BaPdNiZn (R3m)

The starting structure is a calculated one from the Open Quantum Materials Database.

r2SCAN: meta-GGA DFT (our DFT code), gave the structure
HSE06: hybrid DFT (our DFT code), at the r2SCAN geometry
PBEsol: plane-wave DFT (our DFT code), relaxed for itself
SevenNet-0: machine-learned potential, relaxed for itself

Computing times, on virtual CPUs of a shared Intel Xeon server
Method | k-points | One run
r2SCAN (our DFT code) | 10×10×10 | 2.6 min on 2 CPUs
r2SCAN (VASP) | 10×10×10 | not given
PBEsol (our DFT code) | 10×10×10 | 1.8 min on 1 CPU
r2SCAN+rVV10 (our DFT code) | 10×10×10 | 2 min on 1 CPU
HSE06 (our DFT code) | 10×10×10 | 5.8 min on 8 CPUs
SevenNet-0 | n/a | under 1 s on 1 CPU
One run is the wall time to compute the 4-atom cell from scratch, at fixed geometry with those k-points, plus any analysis of its bands, orbitals and charges, which differs between methods.

The properties listed below are for a state with no moment on Ni. The Fermi velocity is from interpolated bands, which at times puts it 10 to 20% too low. HSE06 tends to make a metal's bands too wide and its moments too large, so a GGA is often nearer to measurement. The density of states is a broadened average over interpolated bands, and can be 20% or more from the value at the Fermi level itself.

Property | Method and value
Formation energy (eV/atom) | r2SCAN gives −0.352, PBEsol gives −0.325, SevenNet-0 gives −0.356
Volume per atom (Å³) | r2SCAN gives 22.32, PBEsol gives 21.60, SevenNet-0 gives 22.94
Bulk modulus (GPa) | PBEsol gives 59, SevenNet-0 gives 50
Density of states at E_F (states/eV per atom) | r2SCAN gives 0.52, HSE06 gives 0.37, PBEsol gives 0.53
Shear modulus (GPa) | PBEsol gives 25, SevenNet-0 gives 20
Debye temperature from elasticity (K) | PBEsol gives 226, SevenNet-0 gives 202
Highest phonon at Γ (cm⁻¹) | PBEsol gives 227, SevenNet-0 gives 193
Mean Fermi velocity (10⁵ m/s) | r2SCAN gives 5.4, HSE06 gives 7.2, PBEsol gives 5.2

It has no band gap in r2SCAN. It has none in HSE06 either.

At 0 K, PBEsol finds no imaginary vibration at the zone centre.

data_BaPdNiZn
_symmetry_space_group_name_H-M 'R3m'
_symmetry_Int_Tables_number 160
_cell_length_a 4.351
_cell_length_b 4.351
_cell_length_c 16.333
_cell_angle_alpha 90
_cell_angle_beta 90
_cell_angle_gamma 120
loop_
_atom_site_label
_atom_site_fract_x
_atom_site_fract_y
_atom_site_fract_z
Ni1 0 0 0.1825
Zn1 0 0 0.5027
Pd1 0 0 0.811
Ba1 0 0 0.0005